Relaxed structures: HfRhSi

The outermost plane of Hf on both faces of a (100) film of HfRhSi was replaced by Ti, Zr or Nb. The film has 24 atoms in its cell. They relaxed, at the in-plane lattice that an earlier step gave it.

A (100) film of HfRhSi, about 13 Å thick, relaxed in PBEsol:
24
Lattice="3.885 0 0 0 7.3715 0 0 0 25.6461" pbc="T T F"
Hf 0.971 4.98 6.756
Si 2.914 6.479 7.61
Rh 0.971 0.398 7.743
Si 0.971 2.758 8.108
Rh 2.914 4.141 8.63
Hf 2.914 1.371 9.446
Hf 0.971 6.003 9.728
Rh 0.971 3.201 10.58
Si 2.914 4.537 11.066
Si 0.971 0.892 11.404
Rh 2.914 6.9 11.825
Hf 2.914 2.352 12.698
Hf 0.971 5.019 12.948
Rh 0.971 0.471 13.821
Si 2.914 6.479 14.242
Si 0.971 2.835 14.58
Rh 2.914 4.171 15.066
Hf 2.914 1.369 15.918
Hf 0.971 6 16.2
Rh 0.971 3.23 17.016
Si 2.914 4.614 17.538
Rh 2.914 6.973 17.903
Si 0.971 0.892 18.036
Hf 2.914 2.391 18.89

A (100) film of HfRhSi, about 13 Å thick, relaxed in r2SCAN:
24
Lattice="3.885 0 0 0 7.3715 0 0 0 25.6461" pbc="T T F"
Hf 0.971 4.986 6.68
Si 2.914 6.489 7.485
Rh 0.971 0.397 7.753
Si 0.971 2.775 8.052
Rh 2.914 4.164 8.605
Hf 2.914 1.401 9.416
Hf 0.971 5.984 9.692
Rh 0.971 3.187 10.566
Si 2.914 4.533 11.051
Si 0.971 0.89 11.412
Rh 2.914 6.906 11.802
Hf 2.914 2.359 12.702
Hf 0.971 5.012 12.944
Rh 0.971 0.465 13.844
Si 2.914 6.482 14.234
Si 0.971 2.839 14.595
Rh 2.914 4.185 15.08
Hf 2.914 1.388 15.955
Hf 0.971 5.97 16.23
Rh 0.971 3.208 17.041
Si 2.914 4.597 17.595
Rh 2.914 6.974 17.893
Si 0.971 0.883 18.161
Hf 2.914 2.386 18.966

A (100) film of HfRhSi, about 13 Å thick, with Ti for the outermost Hf, relaxed in PBEsol:
24
Lattice="3.885 0 0 0 7.3715 0 0 0 25.1374" pbc="T T F"
Ti 0.971 5.027 6.645
Si 2.914 6.434 7.323
Rh 0.971 0.4 7.522
Si 0.971 2.803 7.82
Rh 2.914 4.155 8.399
Hf 2.914 1.391 9.172
Hf 0.971 6.005 9.481
Rh 0.971 3.193 10.326
Si 2.914 4.534 10.813
Si 0.971 0.896 11.157
Rh 2.914 6.908 11.567
Hf 2.914 2.354 12.444
Hf 0.971 5.017 12.694
Rh 0.971 0.464 13.571
Si 2.914 6.475 13.98
Si 0.971 2.837 14.324
Rh 2.914 4.178 14.811
Hf 2.914 1.367 15.656
Hf 0.971 5.981 15.965
Rh 0.971 3.217 16.738
Si 2.914 4.569 17.317
Rh 2.914 6.972 17.615
Si 0.971 0.937 17.814
Ti 2.914 2.344 18.493

A (100) film of HfRhSi, about 13 Å thick, with Ti for the outermost Hf, relaxed in r2SCAN:
24
Lattice="3.885 0 0 0 7.3715 0 0 0 25.1374" pbc="T T F"
Ti 0.971 5.021 6.573
Si 2.914 6.436 7.237
Rh 0.971 0.395 7.498
Si 0.971 2.811 7.76
Rh 2.914 4.17 8.369
Hf 2.914 1.411 9.142
Hf 0.971 5.99 9.447
Rh 0.971 3.18 10.309
Si 2.914 4.528 10.796
Si 0.971 0.894 11.16
Rh 2.914 6.91 11.549
Hf 2.914 2.359 12.449
Hf 0.971 5.013 12.689
Rh 0.971 0.461 13.589
Si 2.914 6.478 13.977
Si 0.971 2.844 14.341
Rh 2.914 4.191 14.828
Hf 2.914 1.381 15.69
Hf 0.971 5.961 15.995
Rh 0.971 3.201 16.769
Si 2.914 4.561 17.377
Rh 2.914 6.976 17.64
Si 0.971 0.935 17.901
Ti 2.914 2.35 18.565

A (100) film of HfRhSi, about 13 Å thick, with Zr for the outermost Hf, relaxed in PBEsol:
24
Lattice="3.885 0 0 0 7.3715 0 0 0 25.1374" pbc="T T F"
Zr 0.971 5 6.414
Si 2.914 6.462 7.323
Rh 0.971 0.414 7.522
Si 0.971 2.803 7.842
Rh 2.914 4.158 8.404
Hf 2.914 1.389 9.182
Hf 0.971 5.99 9.462
Rh 0.971 3.196 10.333
Si 2.914 4.538 10.818
Si 0.971 0.889 11.153
Rh 2.914 6.905 11.566
Hf 2.914 2.351 12.443
Hf 0.971 5.021 12.695
Rh 0.971 0.466 13.572
Si 2.914 6.483 13.985
Si 0.971 2.834 14.319
Rh 2.914 4.176 14.804
Hf 2.914 1.382 15.675
Hf 0.971 5.983 15.955
Rh 0.971 3.214 16.734
Si 2.914 4.568 17.295
Rh 2.914 6.957 17.616
Si 0.971 0.909 17.814
Zr 2.914 2.372 18.724

A (100) film of HfRhSi, about 13 Å thick, with Zr for the outermost Hf, relaxed in r2SCAN:
24
Lattice="3.885 0 0 0 7.3715 0 0 0 25.1374" pbc="T T F"
Zr 0.971 4.992 6.337
Si 2.914 6.464 7.234
Rh 0.971 0.413 7.502
Si 0.971 2.813 7.792
Rh 2.914 4.169 8.374
Hf 2.914 1.406 9.153
Hf 0.971 5.976 9.423
Rh 0.971 3.185 10.32
Si 2.914 4.534 10.799
Si 0.971 0.884 11.155
Rh 2.914 6.907 11.548
Hf 2.914 2.354 12.446
Hf 0.971 5.017 12.691
Rh 0.971 0.465 13.589
Si 2.914 6.488 13.983
Si 0.971 2.837 14.338
Rh 2.914 4.187 14.817
Hf 2.914 1.395 15.714
Hf 0.971 5.965 15.984
Rh 0.971 3.202 16.764
Si 2.914 4.558 17.345
Rh 2.914 6.959 17.635
Si 0.971 0.907 17.904
Zr 2.914 2.38 18.801

A (100) film of HfRhSi, about 13 Å thick, with Nb for the outermost Hf, spin-polarized, relaxed in PBEsol:
24
Lattice="3.885 0 0 0 7.3715 0 0 0 25.1374" pbc="T T F"
Nb 0.971 5.077 6.569
Si 2.914 6.465 7.321
Rh 0.971 0.466 7.517
Si 0.971 2.869 7.81
Rh 2.914 4.159 8.436
Hf 2.914 1.409 9.177
Hf 0.971 5.988 9.446
Rh 0.971 3.192 10.331
Si 2.914 4.541 10.825
Si 0.971 0.881 11.15
Rh 2.914 6.91 11.571
Hf 2.914 2.346 12.44
Hf 0.971 5.026 12.697
Rh 0.971 0.461 13.567
Si 2.914 6.491 13.988
Si 0.971 2.831 14.312
Rh 2.914 4.18 14.806
Hf 2.914 1.383 15.691
Hf 0.971 5.962 15.961
Rh 0.971 3.213 16.702
Si 2.914 4.502 17.327
Rh 2.914 6.906 17.62
Si 0.971 0.907 17.817
Nb 2.914 2.294 18.569

A (100) film of HfRhSi, about 13 Å thick, with Nb for the outermost Hf, spin-polarized, relaxed in r2SCAN:
24
Lattice="3.885 0 0 0 7.3715 0 0 0 25.1374" pbc="T T F"
Nb 0.971 5.066 6.506
Si 2.914 6.462 7.256
Rh 0.971 0.465 7.471
Si 0.971 2.87 7.786
Rh 2.914 4.162 8.41
Hf 2.914 1.407 9.145
Hf 0.971 5.976 9.398
Rh 0.971 3.184 10.326
Si 2.914 4.539 10.806
Si 0.971 0.871 11.142
Rh 2.914 6.904 11.561
Hf 2.914 2.343 12.439
Hf 0.971 5.029 12.698
Rh 0.971 0.467 13.577
Si 2.914 6.501 13.995
Si 0.971 2.833 14.331
Rh 2.914 4.188 14.812
Hf 2.914 1.395 15.74
Hf 0.971 5.964 15.992
Rh 0.971 3.209 16.728
Si 2.914 4.502 17.351
Rh 2.914 6.907 17.666
Si 0.971 0.909 17.881
Nb 2.914 2.306 18.631
